Crystal record: MgLuAg2 (P4/mmm)

MgLuAg2 was built from MgYAu2 (P63/mmc) by relaxing it anew from a structure of space group P4/mmm, then replacing Au by Ag, then replacing Y by Lu.

We optimised the atoms and lattice with plane-wave r2SCAN, keeping the symmetry. For comparison we relaxed it with the hybrid HSE06, PBEsol and the machine-learned potential PET-OMat-S.

Computing times, on virtual CPUs of a shared AMD EPYC server
Method | k-points | One run
r2SCAN | 12×12×6 | 50 s on 1 CPU
PBEsol | 12×12×6 | 24 s on 1 CPU
r2SCAN+SOC | 12×12×6 | 86 s on 1 CPU
HSE06 | 10×10×5 | 60 s on 4 CPUs
PET-OMat-S | n/a | under 1 s on 1 CPU
One run is the wall time to compute the 4-atom cell from scratch, at fixed geometry with those k-points, plus any analysis of its bands, orbitals and charges, which differs between methods.

The Fermi velocity is from interpolated bands, which at times puts it 10 to 20% too low. HSE06 tends to make a metal's bands too wide and its moments too large, so a GGA is often nearer to measurement. The density of states is a broadened average over interpolated bands, and can be 20% or more from the value at the Fermi level itself.

The crystal is tetragonal (P4/mmm). Its primitive cell in POSCAR format:
MgLuAg2
1.0
3.4343 0 0
0 3.4343 0
0 0 6.8661
Mg Lu Ag
1 1 2
Direct
0 0 0.5
0 0 0
0.5 0.5 0.2655
0.5 0.5 0.7345

At 0 K, PET-OMat-S finds no imaginary vibration in a supercell of 64 atoms.

Property | r2SCAN | HSE06 | PBEsol | PET-OMat-S
Formation energy (eV/atom) | −0.248 | −0.255 | −0.271 | −0.287
Volume per atom (Å³) | 20.25 | 20.84 | 19.76 | 20.73
Bulk modulus (GPa) | 72 | n/a | 75 | 60
Density of states at E_F (states/eV per atom) | 0.48 | 0.46 | 0.51 | n/a
Shear modulus (GPa) | 31 | n/a | 30 | 23
Debye temperature from elasticity (K) | 231 | n/a | 229 | 203
Mean Fermi velocity (10⁵ m/s) | 7.2 | 7.0 | 6.6 | n/a

It has no band gap in r2SCAN. It has none in HSE06 either.